Relaxed structures: MoGe2

Shear strain was applied to MoGe2 between [100] and [001]. The strain is the decrease of the right angle between them, in hundredths of a radian. Only the atoms relaxed in the strained cells.

MoGe2 (I4/mmm), +1.2% shear strain between [100] and [001], relaxed in r2SCAN (VASP):
{"group": "C2/m", "cell": {"a": 8.805, "b": 3.319, "c": 3.319, "beta": 111.46}, "sites": [["Ge", "4i", 0.1617, 0.5, 0.6613], ["Mo", "2a", 0, 0, 0]]}

MoGe2 (I4/mmm), +1.2% shear strain between [100] and [001], relaxed in PBE (VASP):
{"group": "C2/m", "cell": {"a": 8.901, "b": 3.338, "c": 3.338, "beta": 111.34}, "sites": [["Ge", "4i", 0.1618, 0.5, 0.6617], ["Mo", "2a", 0, 0, 0]]}

MoGe2 (I4/mmm), +2.4% shear strain between [100] and [001], relaxed in r2SCAN (VASP):
{"group": "C2/m", "cell": {"a": 8.768, "b": 3.319, "c": 3.32, "beta": 110.86}, "sites": [["Ge", "4i", 0.1618, 0.5, 0.6611], ["Mo", "2a", 0, 0, 0]]}

MoGe2 (I4/mmm), +2.4% shear strain between [100] and [001], relaxed in PBE (VASP):
{"group": "C2/m", "cell": {"a": 8.864, "b": 3.338, "c": 3.338, "beta": 110.74}, "sites": [["Ge", "4i", 0.1618, 0.5, 0.6616], ["Mo", "2a", 0, 0, 0]]}

MoGe2 (I4/mmm), +3.6% shear strain between [100] and [001], relaxed in r2SCAN (VASP):
{"group": "C2/m", "cell": {"a": 8.732, "b": 3.319, "c": 3.32, "beta": 110.27}, "sites": [["Ge", "4i", 0.1618, 0.5, 0.6609], ["Mo", "2a", 0, 0, 0]]}

MoGe2 (I4/mmm), +3.6% shear strain between [100] and [001], relaxed in PBE (VASP):
{"group": "C2/m", "cell": {"a": 8.827, "b": 3.338, "c": 3.339, "beta": 110.15}, "sites": [["Ge", "4i", 0.1618, 0.5, 0.6615], ["Mo", "2a", 0, 0, 0]]}
